Relaxed structures: AgSnSb

In AgSnSb, every Sn atom was replaced by Cu, Ge or Pb. Each began in the structure of AgSnSb, and the atoms and the lattice relaxed within its symmetry.

AgSnSb (F-43m), relaxed in LDA (ABINIT):
{"group": "F-43m", "cell": {"a": 6.669}, "sites": [["Ag", "4a", 0, 0, 0], ["Sb", "4d", 0.25, 0.25, 0.75], ["Sn", "4c", 0.25, 0.25, 0.25]]}

AgSnSb (F-43m), relaxed in optB88-vdW (SIESTA):
{"group": "F-43m", "cell": {"a": 6.922}, "sites": [["Ag", "4a", 0, 0, 0], ["Sb", "4d", 0.25, 0.25, 0.75], ["Sn", "4c", 0.25, 0.25, 0.25]]}

AgCuSb (F-43m), unstable to distortion according to a learned potential, relaxed in PBEsol (VASP):
{"group": "F-43m", "cell": {"a": 6.203}, "sites": [["Ag", "4a", 0, 0, 0], ["Cu", "4c", 0.25, 0.25, 0.25], ["Sb", "4d", 0.25, 0.25, 0.75]]}

AgCuSb (F-43m), unstable to distortion according to a learned potential, relaxed in LDA (ABINIT):
{"group": "F-43m", "cell": {"a": 6.139}, "sites": [["Ag", "4a", 0, 0, 0], ["Cu", "4c", 0.25, 0.25, 0.25], ["Sb", "4d", 0.25, 0.25, 0.75]]}

AgCuSb (F-43m), unstable to distortion according to a learned potential, relaxed in r2SCAN (VASP):
{"group": "F-43m", "cell": {"a": 6.259}, "sites": [["Ag", "4a", 0, 0, 0], ["Cu", "4c", 0.25, 0.25, 0.25], ["Sb", "4d", 0.25, 0.25, 0.75]]}

AgCuSb (F-43m), unstable to distortion according to a learned potential, relaxed in optB88-vdW (SIESTA):
{"group": "F-43m", "cell": {"a": 6.382}, "sites": [["Ag", "4a", 0, 0, 0], ["Cu", "4c", 0.25, 0.25, 0.25], ["Sb", "4d", 0.25, 0.25, 0.75]]}

AgGeSb (F-43m), unstable to distortion according to a learned potential, relaxed in LDA (ABINIT):
{"group": "F-43m", "cell": {"a": 6.44}, "sites": [["Ag", "4a", 0, 0, 0], ["Ge", "4c", 0.25, 0.25, 0.25], ["Sb", "4d", 0.25, 0.25, 0.75]]}

AgGeSb (F-43m), unstable to distortion according to a learned potential, relaxed in r2SCAN (VASP):
{"group": "F-43m", "cell": {"a": 6.559}, "sites": [["Ag", "4a", 0, 0, 0], ["Ge", "4c", 0.25, 0.25, 0.25], ["Sb", "4d", 0.25, 0.25, 0.75]]}

AgGeSb (F-43m), unstable to distortion according to a learned potential, relaxed in optB88-vdW (SIESTA):
{"group": "F-43m", "cell": {"a": 6.685}, "sites": [["Ag", "4a", 0, 0, 0], ["Ge", "4c", 0.25, 0.25, 0.25], ["Sb", "4d", 0.25, 0.25, 0.75]]}

AgPbSb (F-43m), relaxed in LDA (ABINIT):
{"group": "F-43m", "cell": {"a": 6.765}, "sites": [["Ag", "4a", 0, 0, 0], ["Pb", "4c", 0.25, 0.25, 0.25], ["Sb", "4d", 0.25, 0.25, 0.75]]}

AgPbSb (F-43m), relaxed in r2SCAN (VASP):
{"group": "F-43m", "cell": {"a": 6.917}, "sites": [["Ag", "4a", 0, 0, 0], ["Pb", "4c", 0.25, 0.25, 0.25], ["Sb", "4d", 0.25, 0.25, 0.75]]}

AgPbSb (F-43m), relaxed in optB88-vdW (SIESTA):
{"group": "F-43m", "cell": {"a": 7.02}, "sites": [["Ag", "4a", 0, 0, 0], ["Pb", "4c", 0.25, 0.25, 0.25], ["Sb", "4d", 0.25, 0.25, 0.75]]}

AgGeSb (F-43m), held on the lattice of AgSnSb, relaxed in PBEsol (VASP):
{"group": "F-43m", "cell": {"a": 6.734}, "sites": [["Ag", "4a", 0, 0, 0], ["Ge", "4c", 0.25, 0.25, 0.25], ["Sb", "4d", 0.25, 0.25, 0.75]]}

AgGeSb (F-43m), held on the lattice of AgSnSb, relaxed in LDA (ABINIT):
{"group": "F-43m", "cell": {"a": 6.671}, "sites": [["Ag", "4a", 0, 0, 0], ["Ge", "4c", 0.25, 0.25, 0.25], ["Sb", "4d", 0.25, 0.25, 0.75]]}

AgGeSb (F-43m), held on the lattice of AgSnSb, relaxed in r2SCAN (VASP):
{"group": "F-43m", "cell": {"a": 6.808}, "sites": [["Ag", "4a", 0, 0, 0], ["Ge", "4c", 0.25, 0.25, 0.25], ["Sb", "4d", 0.25, 0.25, 0.75]]}

AgGeSb (F-43m), held on the lattice of AgSnSb, relaxed in optB88-vdW (SIESTA):
{"group": "F-43m", "cell": {"a": 6.921}, "sites": [["Ag", "4a", 0, 0, 0], ["Ge", "4c", 0.25, 0.25, 0.25], ["Sb", "4d", 0.25, 0.25, 0.75]]}
